Computed properties of Ca5MgTe6 (P31m)

This crystal was built from MgTe (P63mc) by replacing 83.3% of the Mg by Ca in an ordered pattern.

Method
VASP relaxed the cell in r2SCAN, with PBE PAW potentials (Mg, Ca_sv, Te), a 450 eV cutoff, Gaussian smearing of 0.02 eV. That geometry also served for the hybrid HSE06 (VASP).

Computing times, on virtual CPUs of a shared Intel Xeon server
Method | k-points | One run
r2SCAN (VASP) | 4×4×4 | not given
TASK (GPAW) | 4×4×4 | 23 min on 4 CPUs
TASK (GPAW, second run) | 4×4×4 | 30 min on 4 CPUs
HSE06 (VASP) | 2×2×2 | not given
HSEsol (VASP) | 2×2×2 | not given
One run is the wall time to compute the 12-atom cell from scratch, at fixed geometry with those k-points, plus any analysis of its bands, orbitals and charges, which differs between methods.

The cell's proportions changed by 37% as it relaxed. Spin-orbit coupling is left out of the properties listed below, though the crystal holds Te. For the thermal conductivity, force constants were fitted to randomly displaced supercells, with k-meshes of their own, for the phonons' Boltzmann equation with three-phonon, four-phonon and isotope scattering. The crystal is perfect, ordered and at its 0 K volume, and conduction and scattering by electrons are left out. With r2SCAN or PBEsol, half of about 90 measured crystals came within a fifth and nine in ten within a factor of 2, not counting the softest and most anharmonic, for which no value is given. Heat that tunnels between modes is added, by Wigner's formula. Where no program gave Born charges under r2SCAN, PBEsol's were used, which in eleven tests changed a value by up to 4%. Where vibrations are sensitive to thermal motion, as here, PBEsol has typically come out a sixth too low. A random alloy can conduct several times less than an ordered one, and tens of times less if its masses differ widely.

Structure
The crystal is trigonal (P31m). Its primitive cell in POSCAR format:
Ca5MgTe6
1.0
0 0 6.3364
0 9.1959 0
-7.9639 -4.598 0
Ca Mg Te
5 1 6
Direct
0.9317 0.3377 0
0.9317 0.6667 0.6711
0.9317 0.9956 0.3289
0.4326 0 0.6667
0.4326 0.3333 0.3333
0.4701 0.6667 0
0.4312 0.3541 0
0.4312 0.6667 0.6874
0.4312 0.9792 0.3126
0.9325 0 0.6667
0.9325 0.3333 0.3333
0.9311 0.6667 0

Properties
Property | Method and value
Band gap (eV) | r2SCAN gives 2.37, HSE06 gives 2.83
Formation energy (eV/atom) | r2SCAN gives −1.631
Volume per atom (Å³) | r2SCAN gives 38.67
Mean lattice thermal conductivity at 300 K (W/(m K)) | r2SCAN gives 2.64

In r2SCAN the gap is direct in this ordered cell; the valence edge is mainly Te p; the conduction edge is mainly Ca d.

Stability
At 0 K, r2SCAN finds no imaginary vibration at the zone centre. The machine-learned potential PET-OMAD-S relaxes the crystal into a higher symmetry, or very nearly so.